Relaxed structures: BaTe

In BaTe, every Ba atom was replaced by Ca, Sr or Pb. Each began in the structure of BaTe, and the atoms and the lattice relaxed within its symmetry.

BaTe (Fm-3m), relaxed in rev-vdW-DF2 (CP2K):
{"group": "Fm-3m", "cell": {"a": 7.037}, "sites": [["Ba", "4a", 0, 0, 0], ["Te", "4b", 0, 0, 0.5]]}

CaTe (Fm-3m), relaxed in rev-vdW-DF2 (CP2K):
{"group": "Fm-3m", "cell": {"a": 6.358}, "sites": [["Ca", "4a", 0, 0, 0], ["Te", "4b", 0, 0, 0.5]]}

SrTe (Fm-3m), relaxed in LDA (Quantum ESPRESSO):
{"group": "Fm-3m", "cell": {"a": 6.525}, "sites": [["Sr", "4a", 0, 0, 0], ["Te", "4b", 0, 0, 0.5]]}

SrTe (Fm-3m), relaxed in rev-vdW-DF2 (CP2K):
{"group": "Fm-3m", "cell": {"a": 6.688}, "sites": [["Sr", "4a", 0, 0, 0], ["Te", "4b", 0, 0, 0.5]]}

PbTe (Fm-3m), relaxed in rev-vdW-DF2 (CP2K):
{"group": "Fm-3m", "cell": {"a": 6.602}, "sites": [["Pb", "4a", 0, 0, 0], ["Te", "4b", 0, 0, 0.5]]}

PbTe (Fm-3m), held on the lattice of BaTe, relaxed in PBEsol (VASP):
{"group": "Fm-3m", "cell": {"a": 6.943}, "sites": [["Pb", "4a", 0, 0, 0], ["Te", "4b", 0, 0, 0.5]]}

PbTe (Fm-3m), held on the lattice of BaTe, relaxed in LDA (Quantum ESPRESSO):
{"group": "Fm-3m", "cell": {"a": 6.875}, "sites": [["Pb", "4a", 0, 0, 0], ["Te", "4b", 0, 0, 0.5]]}

PbTe (Fm-3m), held on the lattice of BaTe, relaxed in rev-vdW-DF2 (CP2K):
{"group": "Fm-3m", "cell": {"a": 7.037}, "sites": [["Pb", "4a", 0, 0, 0], ["Te", "4b", 0, 0, 0.5]]}
